Relaxed structures: PdAgCuIn

Films of PdAgCuIn with (11-20) faces were cut to different thicknesses. Each has the bulk's composition, and bare surfaces. The in-plane lattice was held at the bulk's, and all atoms relaxed.

The (11-20) surface of PdAgCuIn (P3m1), 4.6 Å film, relaxed in PBE (Quantum ESPRESSO):
12
Lattice="8.6266 0 0 0 5.2416 0 0 0 16.0474" pbc="T T F"
In 0.169 2.571 6.108
Ag 4.269 2.588 6.598
Pd 2.075 0.773 6.652
Cu 6.508 1.213 6.817
Pd 2.019 3.435 8.024
Cu 6.447 3.439 8.024
In 8.521 5.108 8.024
Ag 4.418 5.175 8.024
Cu 6.508 1.213 9.231
Pd 2.075 0.773 9.396
Ag 4.269 2.588 9.449
In 0.169 2.571 9.94

The (11-20) surface of PdAgCuIn (P3m1), 6.1 Å film, relaxed in PBE (Quantum ESPRESSO):
16
Lattice="8.6266 0 0 0 5.2416 0 0 0 17.571" pbc="T T F"
In 0.058 2.52 6.272
Pd 2.149 0.894 6.703
Ag 4.329 2.62 6.651
Cu 6.461 1.184 7.179
In 8.604 5.125 7.834
Cu 6.502 3.562 7.883
Pd 2.041 3.414 8.043
Ag 4.363 5.142 8.061
Pd 2.041 0.793 9.528
Ag 4.363 2.521 9.51
Cu 6.502 0.942 9.688
In 8.604 2.504 9.737
Cu 6.461 3.805 10.392
Pd 2.149 3.515 10.868
Ag 4.329 5.24 10.92
In 0.058 5.141 11.299

The (11-20) surface of PdAgCuIn (P3m1), 7.6 Å film, relaxed in PBE (Quantum ESPRESSO):
20
Lattice="8.6266 0 0 0 5.2416 0 0 0 19.0947" pbc="T T F"
In 0.095 2.581 6.08
Pd 2.15 0.958 6.652
Ag 4.312 2.63 6.703
Cu 6.477 1.338 7.494
Cu 6.514 3.794 7.478
In 0.079 5.165 7.802
Pd 2.031 3.368 8.136
Ag 4.265 5.167 8.071
Pd 1.99 0.864 9.547
In 8.188 2.54 9.547
Ag 4.779 2.56 9.547
Cu 6.523 5.184 9.547
Pd 2.031 3.368 10.959
Ag 4.265 5.167 11.023
In 0.079 5.165 11.293
Cu 6.477 1.338 11.601
Cu 6.514 3.794 11.616
Pd 2.15 0.958 12.443
Ag 4.312 2.63 12.392
In 0.095 2.581 13.015

The (11-20) surface of PdAgCuIn (P3m1), 9.1 Å film, relaxed in PBE (Quantum ESPRESSO):
24
Lattice="8.6266 0 0 0 5.2416 0 0 0 20.6184" pbc="T T F"
In 0.19 2.502 5.963
Pd 2.206 0.946 6.746
Ag 4.401 2.72 6.716
Cu 6.562 1.447 7.415
In 8.598 5.071 7.642
Pd 2.076 3.462 8.061
Ag 4.352 5.24 8.118
Cu 6.42 3.738 8.338
In 8.557 2.455 9.409
Pd 1.967 0.701 9.566
Ag 4.288 2.487 9.569
Cu 6.456 0.681 9.752
Cu 6.456 3.302 10.866
Ag 4.288 5.108 11.049
Pd 1.967 3.322 11.052
In 8.557 5.076 11.209
Cu 6.42 1.118 12.281
Ag 4.352 2.619 12.501
Pd 2.076 0.841 12.558
In 8.598 2.45 12.977
Cu 6.562 4.068 13.204
Ag 4.401 0.1 13.903
Pd 2.206 3.566 13.872
In 0.19 5.122 14.655
